Crystal record: MoP2 (Fd-3m)

This crystal was built from WN2 (I-42d) by replacing W by Mo, then replacing N by P.

The geometry is from r2SCAN (our DFT code, 500 eV cutoff) under symmetry constraints. Values from the hybrid HSE06 (our DFT code), PBEsol (our DFT code) and the machine-learned potential PET-MAD-S 1.6 follow a separate relaxation.

Computing times, on virtual CPUs of a shared AMD EPYC server
Method | k-points | One run
r2SCAN (our DFT code) | 7×7×7 | 33 s on 1 CPU
r2SCAN (VASP) | 7×7×7 | not given
PBEsol (our DFT code) | 7×7×7 | 16 s on 1 CPU
mBEEF (VASP) | 7×7×7 | not given
TPSS (Quantum ESPRESSO) | 7×7×7 | not given
HSE06 (our DFT code) | 7×7×7 | 33 s on 8 CPUs
PET-MAD-S 1.6 | n/a | under 1 s on 1 CPU
PBEsol+DMFT (w2dynamics) | 6×6×6 | not given
One run is the wall time to compute the 6-atom cell from scratch, at fixed geometry with those k-points, plus any analysis of its bands, orbitals and charges, which differs between methods. DMFT's k-points and times are for primitive cells, which can have fewer atoms, and one run covers its bands and all the iterations of its loop.

r2SCAN: This metal's phonons change too much with the k-mesh or smearing to give. The formation energy's elemental references include orthorhombic P. HSE06 tends to make a metal's bands too wide and its moments too large, so a GGA is often nearer to measurement. The density of states is a broadened average over interpolated bands, and can be 20% or more from the value at the Fermi level itself.

Cubic, Fd-3m (No. 227, origin choice 1), with a = 10.356 Å
P 16c (0.1250, 0.1250, 0.1250)
Mo 8a (0, 0, 0)

Property | Method and value
Formation energy (eV/atom) | r2SCAN gives 0.520, HSE06 gives 0.610, PBEsol gives 0.636, PET-MAD-S 1.6 gives 0.578
Volume per atom (Å³) | r2SCAN gives 46.28, HSE06 gives 45.66, PBEsol gives 45.85, PET-MAD-S 1.6 gives 46.74
Bulk modulus (GPa) | PET-MAD-S 1.6 gives 46
Density of states at E_F (states/eV per atom) | r2SCAN gives 0.66, HSE06 gives 0.54, PBEsol gives 0.75

It has no band gap in r2SCAN, and the states at the Fermi level are mainly Mo d and P p. It has none in HSE06 either. BLYP in the program Quantum ESPRESSO disagrees on the formation energy, giving 0.152 eV/atom. Dynamical mean-field theory (PBEsol+DMFT in w2dynamics; U = 3.2 eV and J = 0.53 eV on Mo d; a static U of 2 eV on P p) describes the paramagnet at 600 K. Such results depend on U and J, and some true Mott insulators stay metals. The paramagnet is a Fermi liquid. It has a mass enhancement of 1.1 and no large unscreened d moment.

A sample of this composition has been made, with a cell that fits Cmc21 (Rundqvist and Lundström, 1963).

At 0 K, r2SCAN finds it unstable, with imaginary vibration at the zone centre (down to 51i cm⁻¹), though BLYP in the program Quantum ESPRESSO finds no imaginary vibration at the zone centre. In r2SCAN it is unstable against its elements.